Trigonal RbLiCdF6 from first principles

This crystal was derived from RbLiHgF6 (P312) by replacing Hg by Cd.

We optimised the atoms and lattice with plane-wave r2SCAN in our DFT code, keeping the symmetry. For comparison we relaxed it with the hybrid HSE06 (our DFT code), PBEsol (our DFT code) and the machine-learned potential PET-MAD-S 1.6.

Computing times, on virtual CPUs of a shared AMD EPYC server
Method | k-points | One run
r2SCAN (our DFT code) | 7×7×5 | 49 s on 1 CPU
PBEsol (our DFT code) | 7×7×5 | 30 s on 1 CPU
MS2 (VASP) | 7×7×5 | not given
TASK (VASP) | 7×7×5 | not given
HSE06 (our DFT code) | 7×7×5 | 81 s on 4 CPUs
HSE03 (our DFT code) | 7×7×5 | 76 s on 4 CPUs
PET-MAD-S 1.6 | n/a | under 1 s on 1 CPU
One run is the wall time to compute the 9-atom cell from scratch, at fixed geometry with those k-points, plus any analysis of its bands, orbitals and charges, which differs between methods.

HSE06 tends to make a metal's bands too wide and its moments too large, so a GGA is often nearer to measurement. The density of states is a broadened average over interpolated bands, and can be 20% or more from the value at the Fermi level itself.

The crystal is trigonal (P312). Its primitive cell in extended XYZ format, in Å:
9
Lattice="5.3368 0 0 -2.6684 4.6218 0 0 0 6.1576" pbc="T T T"
Li 0 3.081 3.079
F -0.984 1.79 4.24
F 1.611 2.874 4.24
F -0.626 4.579 4.24
F 0.626 4.579 1.918
F 0.984 1.79 1.918
F -1.611 2.874 1.918
Rb 0 0 0
Cd 2.668 1.541 3.079

Property | r2SCAN | HSE06 | PBEsol | PET-MAD-S 1.6
Formation energy (eV/atom) | −2.066 | −1.797 | −1.908 | −2.114
Volume per atom (Å³) | 16.88 | 17.35 | 16.89 | 17.08
Bulk modulus (GPa) | n/a | n/a | 25 | 25
Density of states at E_F (states/eV per atom) | 1.09 | 0.85 | 1.11 | n/a
Shear modulus (GPa) | n/a | n/a | 8 | 11
Debye temperature from elasticity (K) | n/a | n/a | 200 | 235
Highest phonon at Γ (cm⁻¹) | 452 | 451 | 439 | 463

It has no band gap in r2SCAN, and the states at the Fermi level are mainly F p. It has none in HSE06 or HSE03 either.

At 0 K, r2SCAN finds no imaginary vibration at the zone centre, though HSE06 finds it unstable, with imaginary vibration at the zone centre (down to 345i cm⁻¹).